Relaxed structures: Ag5Pb2O6

The amount of N in Ag5Pb2O6 was varied, by putting it in place of one O atom in cells of 39 and 13 atoms. In each cell the atoms and the lattice relaxed.

Ag5Pb2O6 (P-31m), relaxed in r2SCAN+rVV10:
{"group": "P-31m", "cell": {"a": 5.908, "c": 6.453}, "sites": [["Ag", "2e", 0, 0, 0.2227], ["Ag", "3f", 0, 0.5, 0], ["O", "6k", 0, 0.3776, 0.3084], ["Pb", "2d", "1/3", "2/3", 0.5]]}

N substituting for O in Ag5Pb2O6 (P-31m), 5.56% N, relaxed in r2SCAN:
39
Lattice="-2.9579 5.1769 6.4672 -2.9453 -5.1015 6.4124 5.9623 0.0268 6.4672" pbc="T T T"
Ag 0.028 0.049 1.409
O -1.833 -3.174 4.438
O 3.691 0.054 4.436
O -1.799 3.224 4.436
Ag -0.001 -0.002 5.099
Ag -1.475 -2.554 6.44
Ag 2.977 0.044 6.445
Ag -1.451 2.6 6.445
Ag 1.504 2.604 6.485
Ag -0.011 -0.018 8.037
O 1.933 -3.16 8.448
N -1.087 -1.882 8.37
O -3.702 0.094 8.448
O 2.275 0.058 8.453
O -1.087 2 8.453
O 1.872 3.243 8.471
Pb -0.003 -3.349 9.615
Pb -2.899 -1.677 9.615
Pb 3.008 -1.664 9.674
Pb -2.945 1.773 9.674
Pb 3.006 1.762 9.697
Pb 0.023 3.484 9.697
O -1.834 -3.176 10.946
O 1.167 -1.889 10.89
O 3.72 0.044 10.92
O -2.219 0.066 10.89
O 1.164 2.016 10.938
O -1.821 3.243 10.92
Ag 0.028 0.048 11.4
Ag 1.515 -2.504 12.877
Ag -2.927 0.06 12.877
Ag 2.993 0.069 12.92
Ag -1.437 2.626 12.92
Ag 1.538 2.665 12.931
Ag 0.043 0.074 14.318
O 1.863 -3.134 14.864
O -3.646 0.047 14.864
O 1.911 3.31 14.924
Ag 0.04 0.069 17.838

N substituting for O in Ag5Pb2O6 (P-31m), 5.56% N, relaxed in PBEsol:
39
Lattice="-2.9423 5.1518 6.4254 -2.9269 -5.0695 6.3664 5.9327 0.0278 6.4254" pbc="T T T"
Ag 0.031 0.053 1.353
O -1.833 -3.175 4.423
O 3.692 0.052 4.427
O -1.801 3.223 4.427
Ag 0 -0.001 5.14
Ag -1.465 -2.537 6.396
Ag 2.96 0.047 6.403
Ag -1.44 2.587 6.403
Ag -0.013 -0.022 7.996
N -1.069 -1.851 8.29
O 1.932 -3.155 8.372
O -3.698 0.096 8.372
O 2.242 0.064 8.38
O -1.065 1.974 8.38
O 1.875 3.248 8.396
Pb 0 -3.326 9.547
Pb -2.881 -1.664 9.547
Pb 2.998 -1.651 9.608
Pb -2.929 1.771 9.608
Pb 2.993 1.757 9.634
Pb 0.025 3.47 9.634
O 1.152 -1.86 10.83
O -2.187 0.068 10.83
O -1.831 -3.171 10.882
O 3.726 0.048 10.865
O 1.15 1.991 10.884
O -1.822 3.251 10.865
Ag 0.029 0.05 11.337
Ag -1.427 -2.472 12.804
Ag 1.51 -2.484 12.791
Ag -2.906 0.066 12.791
Ag 2.976 0.074 12.832
Ag -1.424 2.615 12.832
Ag 1.535 2.659 12.843
Ag 0.049 0.084 14.173
O 1.873 -3.126 14.747
O -3.644 0.059 14.747
O 1.917 3.32 14.805
Ag 0.041 0.071 17.746

N substituting for O in Ag5Pb2O6 (P-31m), 16.7% N, relaxed in r2SCAN:
13
Lattice="5.9377 -0.0182 0.0587 -2.9846 5.1331 0.0587 0.0628 0.1089 6.4069" pbc="T T T"
Ag 1.477 2.557 0.099
Ag 2.958 5.124 1.639
O 2.238 0.05 2.006
O -1.076 1.963 2.006
N 1.889 3.272 2.003
Pb 2.966 1.785 3.223
Pb 0.063 3.461 3.223
O 3.709 0.098 4.42
O -1.77 3.261 4.42
O 1.142 1.978 4.558
Ag 2.966 5.137 5.112
Ag 3.012 0.105 6.421
Ag -1.415 2.66 6.421

N substituting for O in Ag5Pb2O6 (P-31m), 16.7% N, relaxed in PBEsol:
13
Lattice="5.9098 -0.0205 0.0603 -2.9726 5.1078 0.0603 0.0647 0.1121 6.3635" pbc="T T T"
Ag 1.472 2.55 0.089
Ag 2.941 5.093 1.625
O 2.207 0.056 1.975
O -1.055 1.939 1.975
N 1.89 3.274 1.959
Pb 2.954 1.78 3.201
Pb 0.065 3.448 3.201
O 3.716 0.092 4.407
O -1.779 3.264 4.407
O 1.125 1.948 4.535
Ag 2.949 5.107 5.142
Ag 2.998 0.107 6.376
Ag -1.407 2.65 6.376

N substituting for O in Ag5Pb2O6 (P-31m), 16.7% N, relaxed in r2SCAN+rVV10:
13
Lattice="5.9054 -0.0237 0.0647 -2.9732 5.1023 0.0647 0.0692 0.1198 6.3873" pbc="T T T"
Ag 1.464 2.536 0.104
Ag 2.945 5.101 1.628
O 2.226 0.055 2.005
O -1.066 1.956 2.005
N 1.881 3.258 1.999
Pb 2.95 1.779 3.22
Pb 0.066 3.444 3.22
O 3.697 0.098 4.411
O -1.763 3.251 4.411
O 1.134 1.964 4.551
Ag 2.944 5.1 5.123
Ag 3.004 0.111 6.406
Ag -1.406 2.657 6.406
